Relaxed structures: GdTl3

Films of GdTl3 with (111) faces were cut to different thicknesses. Each has the bulk's composition, and bare surfaces. The in-plane lattice was held at the bulk's, and all atoms relaxed.

The (111) surface of GdTl3 (Pm-3m), 5.5 Å film, spin-polarized, relaxed in PBE (VASP):
8
Lattice="6.7972 0 0 -3.3986 5.8865 0 0 0 15.7749" pbc="T T F"
Tl 0 1.832 6.368
Tl -1.812 4.971 6.368
Tl 1.812 4.971 6.368
Gd 3.399 1.962 6.98
Gd 0 3.924 8.795
Tl 1.586 0.916 9.407
Tl 5.211 0.916 9.407
Tl 3.399 4.055 9.407
